Relaxed structures: PtAl2

Films of PtAl2 with (110) faces were cut to different thicknesses. Each has the bulk's composition, and bare surfaces. The in-plane lattice was held at the bulk's, and all atoms relaxed.

The (110) surface of PtAl2 (Fm-3m), 6.3 Å film, relaxed in PBEsol (GPAW):
9
Lattice="4.1748 0 0 0 5.904 0 0 0 17.1688" pbc="T T F"
Al 0 1.54 6.587
Pt 2.087 2.952 6.573
Al 0 4.364 6.587
Pt 0 0 8.584
Al 2.087 1.476 8.584
Al 2.087 4.428 8.584
Al 0 1.54 10.582
Pt 2.087 2.952 10.596
Al 0 4.364 10.582

The (110) surface of PtAl2 (Fm-3m), 8.3 Å film, relaxed in PBEsol (GPAW):
12
Lattice="4.1748 0 0 0 5.904 0 0 0 19.2532" pbc="T T F"
Al 0 1.568 6.599
Pt 2.087 2.952 6.584
Al 0 4.336 6.599
Pt 0 0 8.55
Al 2.087 1.484 8.612
Al 2.087 4.42 8.612
Al 0 1.468 10.641
Al 0 4.436 10.641
Pt 2.087 2.952 10.703
Pt 0 0 12.669
Al 2.087 1.384 12.655
Al 2.087 4.52 12.655

The (110) surface of PtAl2 (Fm-3m), 10.4 Å film, relaxed in PBEsol (GPAW):
15
Lattice="4.1748 0 0 0 5.904 0 0 0 21.3376" pbc="T T F"
Al 0 1.558 6.584
Pt 2.087 2.952 6.57
Al 0 4.346 6.584
Pt 0 0 8.546
Al 2.087 1.482 8.602
Al 2.087 4.422 8.602
Al 0 1.466 10.669
Pt 2.087 2.952 10.669
Al 0 4.438 10.669
Al 2.087 1.482 12.736
Al 2.087 4.422 12.736
Pt 0 0 12.792
Al 0 1.558 14.754
Pt 2.087 2.952 14.767
Al 0 4.346 14.754

The (110) surface of PtAl2 (Fm-3m), 12.5 Å film, relaxed in PBEsol (GPAW):
18
Lattice="4.1748 0 0 0 5.904 0 0 0 23.4221" pbc="T T F"
Al 0 1.555 6.568
Pt 2.087 2.952 6.557
Al 0 4.349 6.568
Pt 0 0 8.537
Al 2.087 1.488 8.594
Al 2.087 4.416 8.594
Al 0 1.472 10.655
Pt 2.087 2.952 10.677
Al 0 4.431 10.655
Pt 0 0 12.745
Al 2.087 1.479 12.767
Al 2.087 4.424 12.767
Al 0 1.464 14.828
Al 0 4.44 14.828
Pt 2.087 2.952 14.886
Pt 0 0 16.865
Al 2.087 1.397 16.854
Al 2.087 4.507 16.854
